Relaxed structures: NbWCu2Al4

The Nb and W atoms of NbWCu2Al4 were arranged in different patterns on the sites that they share. All patterns used one cell of 24 atoms with 6 of these sites, and the atoms and the lattice relaxed.

NbWCu2Al4 (C222), C222 order, relaxed in PBEsol:
{"group": "C222", "cell": {"a": 5.189, "b": 15.557, "c": 8.588}, "sites": [["Al", "2b", 0, 0.5, 0], ["Al", "2d", 0, 0, 0.5], ["Al", "4g", 0, 0.1684, 0], ["Al", "4h", 0, 0.3349, 0.5], ["Al", "4k", 0.25, 0.25, 0.7537], ["Al", "8l", 0.2398, 0.4167, 0.2503], ["Cu", "4k", 0.25, 0.25, 0.2445], ["Cu", "8l", 0.2444, 0.0834, 0.7499], ["Nb", "2a", 0, 0, 0], ["Nb", "4h", 0, 0.168, 0.5], ["W", "2c", 0, 0.5, 0.5], ["W", "4g", 0, 0.3349, 0]]}

NbWCu2Al4 (C222), P-4m2 order, relaxed in r2SCAN:
{"group": "C222", "cell": {"a": 5.197, "b": 5.199, "c": 8.638}, "sites": [["Al", "2b", 0, 0.5, 0], ["Al", "2d", 0, 0, 0.5], ["Al", "4k", 0.25, 0.25, 0.2463], ["Cu", "4k", 0.25, 0.25, 0.7556], ["Nb", "2c", 0, 0.5, 0.5], ["W", "2a", 0, 0, 0]]}

NbWCu2Al4 (C222), P-4m2 order, relaxed in PBEsol:
{"group": "C222", "cell": {"a": 5.189, "b": 5.192, "c": 8.585}, "sites": [["Al", "2b", 0, 0.5, 0], ["Al", "2d", 0, 0, 0.5], ["Al", "4k", 0.25, 0.25, 0.2467], ["Cu", "4k", 0.25, 0.25, 0.7553], ["Nb", "2c", 0, 0.5, 0.5], ["W", "2a", 0, 0, 0]]}
